Computed properties of TaTiCN (P-6m2)

TaTiCN was derived from TaWCN (P-6m2; itself made from WN by substitution) by replacing W by Ti.

The geometry is from r2SCAN (our DFT code, 500 eV cutoff) under symmetry constraints. Single-point runs followed with the hybrid HSE06 (our DFT code) and PBEsol+SOC (VASP). Values from PBEsol (our DFT code) follow a separate relaxation.

Computing times, on virtual CPUs of a shared AMD EPYC server
Method | k-points | One run
r2SCAN (our DFT code) | 15×15×4 | 2.5 min on 1 CPU
PBEsol (our DFT code) | 15×15×4 | 86 s on 1 CPU
PBEsol+SOC (VASP) | 15×15×4 | not given
MS1 (VASP) | 15×15×4 | not given
TPSS (VASP) | 15×15×4 | not given
HSE06 (our DFT code) | 12×12×3 | 86 s on 8 CPUs
One run is the wall time to compute the 8-atom cell from scratch, at fixed geometry with those k-points, plus any analysis of its bands, orbitals and charges, which differs between methods.

r2SCAN tends to overstate a metal's moments. The formation energy's elemental references include diamond-cubic C. HSE06 tends to make a metal's bands too wide and its moments too large, so a GGA is often nearer to measurement. The density of states is a broadened average over interpolated bands, and can be 20% or more from the value at the Fermi level itself. The spins were started parallel, and another order may lie lower.

Property | Method and value
Formation energy (eV/atom) | r2SCAN gives −0.892, PBEsol gives −0.846
Spin moment per atom (μB) | r2SCAN gives 0.19, HSE06 gives 0.20, PBEsol gives 0.04, PBEsol+SOC gives 0.05
Volume per atom (Å³) | r2SCAN gives 10.73, PBEsol gives 10.52
Bulk modulus (GPa) | PBEsol gives 282
Density of states at E_F (states/eV per atom) | r2SCAN gives 0.49, HSE06 gives 0.23, PBEsol gives 0.70, PBEsol+SOC gives 0.67
Shear modulus (GPa) | PBEsol gives 119
Debye temperature from elasticity (K) | PBEsol gives 524
Highest phonon at Γ (cm⁻¹) | PBEsol gives 680

It has no band gap in r2SCAN, and the states at the Fermi level are mainly Ti d and Ta d. It has none in HSE06 either.

At 0 K, PBEsol finds no imaginary vibration at the zone centre.

The crystal is hexagonal (P-6m2). Its primitive cell in POSCAR format:
TaTiCN
1.0
2.9813 0 0
-1.4907 2.5819 0
0 0 11.1495
C N Ta Ti
2 2 2 2
Direct
0.6667 0.3333 0.8746
0.6667 0.3333 0.1254
0.6667 0.3333 0.3785
0.6667 0.3333 0.6215
0 0 0.2485
0 0 0.7515
0 0 0
0 0 0.5